Computed properties of BaCu2InSeS3 (Cm)

This crystal was modelled from BaCu2GaS4 (I-42m) by replacing Ga by In, then replacing 25% of the S by Se in an ordered pattern.

The geometry is from r2SCAN (VASP, 520 eV cutoff) under symmetry constraints. Values from PBEsol (VASP), the machine-learned potential MACE-MPA-0 and N12 (VASP) follow a separate relaxation.

Computing times, on virtual CPUs of a shared AMD EPYC server
Method | k-points | One run
r2SCAN (VASP) | 8×8×8 | 9.5 min on 16 CPUs
PBEsol (VASP) | 8×8×8 | 3.7 min on 8 CPUs
N12 (VASP) | 8×8×8 | 3.6 min on 12 CPUs
MACE-MPA-0 | n/a | under 1 s on 1 CPU
One run is the wall time to compute the 8-atom cell from scratch, at fixed geometry with those k-points, plus any analysis of its bands, orbitals and charges, which differs between methods.

The formation energy's elemental references include the S8 molecule. N12 is a nonseparable gradient functional of the Minnesota family, fitted to molecules and solids. The density of states is a broadened average over interpolated bands, and can be 20% or more from the value at the Fermi level itself.

{"space_group": "Cm (No. 8)", "abc_angstrom": [8.406, 9.345, 6.288], "angles": [90, 131.67, 90], "sites": [["Se", "2a", 0.4751, 0, 0.5797], ["S", "4b", 0.3132, 0.2092, 0.0007], ["S", "2a", 0.8946, 0, 0.4173], ["Cu", "4b", 0.0031, 0.2413, 0.4977], ["In", "2a", 0.502, 0, 0.0151], ["Ba", "2a", 0.9957, 0, 0.9912]]}

Method | Formation energy (eV/atom) | Volume per atom (Å³) | Density of states within 0.4 eV of E_F (states/eV per atom)
r2SCAN | −0.921 | 23.06 | 0.34
PBEsol | −0.766 | 22.19 | 0.32
MACE-MPA-0 | −0.756 | 24.04 | n/a
N12 | −0.668 | 22.39 | 0.34

It has no band gap in r2SCAN, and the states at the Fermi level are mainly Cu d and S p.

At 0 K, MACE-MPA-0 finds it unstable against strain. Its r2SCAN energy of mixing from BaCu2InS4 and BaCu2InSe4 in the I-42m structure is +5 meV/atom.